Relaxed structures: NbWS2Se2

In NbWS2Se2, one S atom in 8 (site 3 of 4) was replaced by P, Cl or As. All runs used one cell of 24 atoms, in which the atoms and the lattice relaxed.

NbWS2Se2 (started in Cm), relaxed in HSE06+D3(BJ):
24
Lattice="-1.1684 -3.2647 5.5259 1.1695 -3.2641 -5.5253 11.2615 1.6298 5.2119" pbc="T T T"
S 2.236 -3.263 -3.421
Nb 3.269 -3.264 -1.191
S 1.565 -4.896 -0.623
S 1.565 -1.632 -0.623
Se 7.741 -3.268 -0.311
S 4.604 -1.631 0.018
W 9.133 -1.635 1.009
W 2.713 -4.896 1.471
W 2.712 -1.632 1.47
S 1.067 -3.264 2.105
Se 7.058 -4.9 2.398
Se 7.058 -1.636 2.397
Se 4.133 -3.264 2.762
Se 4.132 0.001 2.761
S 10.277 -1.635 3.078
Nb 8.583 -3.268 3.616
Nb 8.583 -0.003 3.615
Nb 2.1 -3.264 4.335
Se 6.572 -3.268 5.215
S 3.435 -1.631 5.544
Se 9.771 -3.268 5.894
Se 9.771 -0.003 5.894
W 7.964 -1.636 6.535
S 9.109 -1.635 8.603

P substituting for S (site 3 of 4) in NbWS2Se2 (Cm), 1 in 8, relaxed in r2SCAN+D3(BJ):
24
Lattice="-1.1829 -3.3291 5.6377 1.1825 -3.3291 -5.6379 11.7284 1.6654 5.3888" pbc="T T T"
S 2.348 -3.329 -3.453
Nb 3.373 -3.328 -1.185
S 1.664 -4.992 -0.588
S 1.663 -1.665 -0.588
Se 8.126 -3.335 -0.271
S 4.697 -1.664 0.044
W 9.506 -1.664 1.088
W 2.807 -4.993 1.535
W 2.809 -1.664 1.533
S 1.167 -3.328 2.183
Se 7.416 -4.993 2.467
Se 7.406 -1.664 2.477
Se 4.232 -3.329 2.836
Se 4.233 0 2.836
P 10.647 -1.664 3.183
Nb 8.974 -3.324 3.71
Nb 8.975 -0.004 3.71
Nb 2.187 -3.33 4.453
Se 6.943 -3.322 5.367
S 3.512 -1.665 5.682
Se 10.128 -3.327 6.062
Se 10.128 -0.001 6.062
W 8.322 -1.664 6.718
S 9.472 -1.664 8.802

P substituting for S (site 3 of 4) in NbWS2Se2 (Cm), 1 in 8, relaxed in rVV10 (doubtful: it relaxed to a cell whose proportions differ from the given one's by over 8%):
24
Lattice="-1.2114 -3.3759 5.7131 1.2112 -3.3759 -5.7131 11.8211 1.6883 5.4206" pbc="T T T"
S 2.377 -3.376 -3.521
Nb 3.41 -3.375 -1.223
S 1.675 -5.063 -0.622
S 1.674 -1.689 -0.622
Se 8.181 -3.381 -0.301
S 4.751 -1.688 0.024
W 9.593 -1.688 1.082
W 2.832 -5.064 1.534
W 2.834 -1.688 1.533
S 1.167 -3.376 2.191
Se 7.456 -5.063 2.478
Se 7.447 -1.688 2.485
Se 4.285 -3.376 2.862
Se 4.286 0 2.861
P 10.738 -1.687 3.213
Nb 9.044 -3.37 3.743
Nb 9.043 -0.005 3.743
Nb 2.196 -3.376 4.49
Se 6.971 -3.37 5.412
S 3.539 -1.688 5.738
Se 10.221 -3.373 6.128
Se 10.222 -0.002 6.127
W 8.376 -1.687 6.786
S 9.534 -1.688 8.906

Cl substituting for S (site 3 of 4) in NbWS2Se2 (Cm), 1 in 8, relaxed in r2SCAN+D3(BJ):
24
Lattice="-1.1884 -3.3091 5.6185 1.189 -3.3091 -5.6184 11.7467 1.6534 5.3621" pbc="T T T"
S 2.376 -3.309 -3.465
Nb 3.398 -3.309 -1.205
S 1.686 -4.966 -0.609
S 1.685 -1.653 -0.61
Se 8.077 -3.308 -0.265
S 4.728 -1.655 0.03
W 9.513 -1.656 0.979
W 2.834 -4.963 1.511
W 2.833 -1.655 1.51
S 1.186 -3.309 2.156
Se 7.411 -4.965 2.499
Se 7.49 -1.656 2.504
Se 4.263 -3.308 2.812
Se 4.261 -0.001 2.812
Cl 10.68 -1.656 3.163
Nb 8.922 -3.365 3.785
Nb 8.922 0.054 3.785
Nb 2.212 -3.31 4.415
Se 6.889 -3.312 5.354
S 3.539 -1.654 5.648
Se 10.148 -3.301 6.05
Se 10.148 -0.01 6.05
W 8.31 -1.655 6.662
S 9.455 -1.655 8.775

Cl substituting for S (site 3 of 4) in NbWS2Se2 (Cm), 1 in 8, relaxed in rVV10 (doubtful: it relaxed to a cell whose proportions differ from the given one's by over 8%):
24
Lattice="-1.2072 -3.3573 5.6969 1.2077 -3.3571 -5.6967 11.8464 1.6774 5.4187" pbc="T T T"
S 2.392 -3.357 -3.519
Nb 3.427 -3.357 -1.23
S 1.691 -5.038 -0.628
S 1.69 -1.677 -0.629
Se 8.132 -3.356 -0.284
S 4.776 -1.679 0.02
W 9.601 -1.68 0.978
W 2.855 -5.035 1.524
W 2.854 -1.679 1.522
S 1.184 -3.357 2.18
Se 7.462 -5.037 2.523
Se 7.541 -1.68 2.528
Se 4.314 -3.356 2.849
Se 4.312 -0.001 2.849
Cl 10.785 -1.68 3.201
Nb 9.002 -3.413 3.831
Nb 9.001 0.054 3.831
Nb 2.222 -3.358 4.468
Se 6.925 -3.36 5.413
S 3.568 -1.678 5.717
Se 10.257 -3.35 6.127
Se 10.256 -0.009 6.127
W 8.379 -1.68 6.741
S 9.536 -1.68 8.888

Cl substituting for S (site 3 of 4) in NbWS2Se2 (Cm), 1 in 8, relaxed in HSE06+D3(BJ):
24
Lattice="-1.1674 -3.2477 5.5197 1.169 -3.2474 -5.5192 11.2993 1.6205 5.2157" pbc="T T T"
S 2.25 -3.25 -3.414
Nb 3.286 -3.245 -1.191
S 1.581 -4.876 -0.617
S 1.575 -1.622 -0.618
Se 7.719 -3.253 -0.31
S 4.628 -1.626 0.025
W 9.161 -1.626 0.912
W 2.731 -4.872 1.479
W 2.732 -1.625 1.472
S 1.081 -3.247 2.111
Se 7.056 -4.874 2.406
Se 7.143 -1.626 2.412
Se 4.158 -3.246 2.764
Se 4.155 -0.003 2.764
Cl 10.315 -1.626 3.066
Nb 8.579 -3.317 3.673
Nb 8.578 0.065 3.673
Nb 2.124 -3.253 4.33
Se 6.551 -3.247 5.209
S 3.454 -1.623 5.543
Se 9.813 -3.237 5.902
Se 9.813 -0.015 5.902
W 7.979 -1.626 6.51
S 9.148 -1.626 8.591

As substituting for S (site 3 of 4) in NbWS2Se2 (Cm), 1 in 8, relaxed in r2SCAN+D3(BJ):
24
Lattice="-1.1647 -3.3284 5.6415 1.1644 -3.3285 -5.6417 11.7632 1.6649 5.437" pbc="T T T"
S 2.344 -3.327 -3.411
Nb 3.38 -3.329 -1.146
S 1.672 -4.991 -0.546
S 1.673 -1.664 -0.546
Se 8.116 -3.322 -0.26
S 4.703 -1.662 0.079
W 9.498 -1.664 1.108
W 2.819 -4.99 1.574
W 2.819 -1.665 1.575
S 1.177 -3.328 2.227
Se 7.447 -4.993 2.493
Se 7.404 -1.664 2.491
Se 4.249 -3.328 2.87
Se 4.248 0.001 2.869
As 10.873 -1.664 3.219
Nb 8.97 -3.29 3.723
Nb 8.97 -0.039 3.724
Nb 2.211 -3.327 4.491
Se 6.951 -3.335 5.382
S 3.54 -1.665 5.721
Se 10.144 -3.334 6.061
Se 10.144 0.005 6.061
W 8.348 -1.665 6.686
S 9.456 -1.664 8.797

As substituting for S (site 3 of 4) in NbWS2Se2 (Cm), 1 in 8, relaxed in rVV10 (doubtful: it relaxed to a cell whose proportions differ from the given one's by over 8%):
24
Lattice="-1.1923 -3.3731 5.7126 1.1912 -3.3734 -5.7129 11.8825 1.6888 5.4736" pbc="T T T"
S 2.378 -3.374 -3.48
Nb 3.428 -3.375 -1.186
S 1.691 -5.059 -0.584
S 1.692 -1.688 -0.583
Se 8.184 -3.361 -0.277
S 4.767 -1.686 0.057
W 9.599 -1.684 1.119
W 2.851 -5.059 1.569
W 2.851 -1.689 1.57
S 1.183 -3.374 2.229
Se 7.502 -5.057 2.518
Se 7.454 -1.684 2.509
Se 4.311 -3.375 2.891
Se 4.312 0 2.89
As 11.019 -1.684 3.264
Nb 9.047 -3.327 3.764
Nb 9.047 -0.04 3.765
Nb 2.229 -3.373 4.522
Se 6.992 -3.38 5.436
S 3.576 -1.689 5.77
Se 10.255 -3.374 6.129
Se 10.256 0.006 6.129
W 8.422 -1.684 6.753
S 9.528 -1.684 8.902
